Relaxed structures: YAl3

In YAl3, one Al atom in 24 was replaced by Zn or Pb. All runs used one cell of 32 atoms, in which the atoms and the lattice relaxed.

Zn substituting for Al in YAl3 (Pm-3m), 1 in 24, relaxed in PBEsol (VASP):
{"group": "P4/mmm", "cell": {"a": 8.44, "c": 8.436}, "sites": [["Al", "1b", 0, 0, 0.5], ["Al", "1c", 0.5, 0.5, 0], ["Al", "1d", 0.5, 0.5, 0.5], ["Al", "2e", 0, 0.5, 0.5], ["Al", "2f", 0, 0.5, 0], ["Al", "8s", 0, 0.2488, 0.2487], ["Al", "8t", 0.2495, 0.5, 0.2499], ["Y", "4j", 0.2506, 0.2506, 0], ["Y", "4k", 0.2498, 0.2498, 0.5], ["Zn", "1a", 0, 0, 0]]}

Pb substituting for Al in YAl3 (Pm-3m), 1 in 24, relaxed in PBEsol (VASP):
{"group": "P4/mmm", "cell": {"a": 8.501, "c": 8.479}, "sites": [["Al", "1b", 0, 0, 0.5], ["Al", "1c", 0.5, 0.5, 0], ["Al", "1d", 0.5, 0.5, 0.5], ["Al", "2e", 0, 0.5, 0.5], ["Al", "2f", 0, 0.5, 0], ["Al", "8s", 0, 0.2629, 0.2554], ["Al", "8t", 0.2516, 0.5, 0.2507], ["Pb", "1a", 0, 0, 0], ["Y", "4j", 0.2522, 0.2522, 0], ["Y", "4k", 0.2503, 0.2503, 0.5]]}

Pb substituting for Al in YAl3 (Pm-3m), 1 in 24, relaxed in r2SCAN (VASP):
{"group": "P4/mmm", "cell": {"a": 8.546, "c": 8.525}, "sites": [["Al", "1b", 0, 0, 0.5], ["Al", "1c", 0.5, 0.5, 0], ["Al", "1d", 0.5, 0.5, 0.5], ["Al", "2e", 0, 0.5, 0.5], ["Al", "2f", 0, 0.5, 0], ["Al", "8s", 0, 0.266, 0.2557], ["Al", "8t", 0.2514, 0.5, 0.2508], ["Pb", "1a", 0, 0, 0], ["Y", "4j", 0.2519, 0.2519, 0], ["Y", "4k", 0.2503, 0.2503, 0.5]]}

Pb substituting for Al in YAl3 (Pm-3m), 1 in 24, relaxed in PBE (CP2K):
{"group": "P4/mmm", "cell": {"a": 8.593, "c": 8.568}, "sites": [["Al", "1b", 0, 0, 0.5], ["Al", "1c", 0.5, 0.5, 0], ["Al", "1d", 0.5, 0.5, 0.5], ["Al", "2e", 0, 0.5, 0.5], ["Al", "2f", 0, 0.5, 0], ["Al", "8s", 0, 0.2656, 0.2556], ["Al", "8t", 0.2518, 0.5, 0.2508], ["Pb", "1a", 0, 0, 0], ["Y", "4j", 0.2523, 0.2523, 0], ["Y", "4k", 0.2503, 0.2503, 0.5]]}
